Crystal record: HfCu (P4/nmm)

HfCu was built from TaPd (P4/nmm) by replacing Ta by Hf, then replacing Pd by Cu.

How was it computed?
Structure relaxed by r2SCAN in our DFT code. Also run on that structure: RPA@r2SCAN (VASP). Relaxed separately: the hybrid HSE06 (our DFT code) and PBEsol (our DFT code).

Computing times, on virtual CPUs of a shared AMD EPYC server
Method | k-points | One run
r2SCAN (our DFT code) | 11×11×6 | 43 s on 1 CPU
r2SCAN (VASP) | 11×11×6 | not given
PBEsol (our DFT code) | 11×11×6 | 24 s on 1 CPU
r2SCAN+rVV10 (our DFT code) | 11×11×6 | 24 s on 1 CPU
HSE06 (our DFT code) | 9×9×5 | 52 s on 4 CPUs
HISS (our DFT code) | 9×9×5 | 54 s on 4 CPUs
RPA@r2SCAN (VASP) | n/a | not given
One run is the wall time to compute the 4-atom cell from scratch, at fixed geometry with those k-points, plus any analysis of its bands, orbitals and charges, which differs between methods. The RPA's time for a cell covers about twenty starts of its program, on the primitive cell and several k-meshes, which count as one run.

The RPA's numerical error is about 5 meV per atom in a crystal with a clear gap and 15 in one without, or at times three times that, so it doesn't resolve smaller differences. The Fermi velocity is from interpolated bands, which at times puts it 10 to 20% too low. HSE06 tends to make a metal's bands too wide and its moments too large, so a GGA is often nearer to measurement. The density of states is a broadened average over interpolated bands, and can be 20% or more from the value at the Fermi level itself.

Where are the atoms?
Tetragonal, P4/nmm (No. 129, origin choice 1), with a = 3.257 Å, c = 6.289 Å
Cu 2c (0, 1/2, 0.402)
Hf 2c (1/2, 0, 0.158)

What does the calculation predict?
Property | r2SCAN | HSE06 | PBEsol | RPA@r2SCAN
Formation energy (eV/atom) | −0.154 | −0.141 | −0.159 | −0.149
Volume per atom (Å³) | 16.68 | 17.09 | 16.33 | n/a
Bulk modulus (GPa) | n/a | 126 | 139 | n/a
Density of states at E_F (states/eV per atom) | 0.51 | 0.44 | 0.53 | n/a
Shear modulus (GPa) | n/a | 60 | 62 | n/a
Debye temperature from elasticity (K) | n/a | 292 | 293 | n/a
Highest phonon at Γ (cm⁻¹) | 177 | 174 | 180 | n/a
Mean Fermi velocity (10⁵ m/s) | 4.8 | 5.2 | 4.9 | n/a

It has no band gap in r2SCAN. It has none in HSE06 or HISS either.

What is known of its stability?
At 0 K, r2SCAN finds no imaginary vibration at the zone centre.